Relaxed structures: ScIn2N3

In ScIn2N3, a fraction x of the Sc atoms was replaced by Y. Every composition used one cell of 12 atoms with 2 of these sites, and the atoms and the lattice relaxed.

ScIn2N3 (Immm), relaxed in LDA (SIESTA):
{"group": "Immm", "cell": {"a": 3.239, "b": 4.619, "c": 9.595}, "sites": [["In", "4i", 0, 0, 0.1673], ["N", "2b", 0, 0.5, 0.5], ["N", "4j", 0, 0.5, 0.1603], ["Sc", "2c", 0, 0, 0.5]]}

YScIn4N6 (C2/m), relaxed in PBEsol (VASP):
{"group": "C2/m", "cell": {"a": 5.753, "b": 9.758, "c": 5.749, "beta": 109.77}, "sites": [["In", "4g", 0, 0.1684, 0], ["In", "4h", 0, 0.3333, 0.5], ["N", "4i", 0.2439, 0.5, 0.759], ["N", "8j", 0.2414, 0.3339, 0.2456], ["Sc", "2b", 0, 0.5, 0], ["Y", "2c", 0, 0, 0.5]]}

YScIn4N6 (C2/m), relaxed in LDA (SIESTA):
{"group": "C2/m", "cell": {"a": 5.729, "b": 9.704, "c": 5.724, "beta": 109.79}, "sites": [["In", "4g", 0, 0.1685, 0], ["In", "4h", 0, 0.3332, 0.5], ["N", "4i", 0.2436, 0.5, 0.7595], ["N", "8j", 0.241, 0.3344, 0.2452], ["Sc", "2b", 0, 0.5, 0], ["Y", "2c", 0, 0, 0.5]]}

YIn2N3 (Immm), relaxed in r2SCAN (VASP):
{"group": "Immm", "cell": {"a": 3.359, "b": 4.814, "c": 9.909}, "sites": [["In", "4i", 0, 0, 0.1682], ["N", "2b", 0, 0.5, 0.5], ["N", "4j", 0, 0.5, 0.1716], ["Y", "2c", 0, 0, 0.5]]}
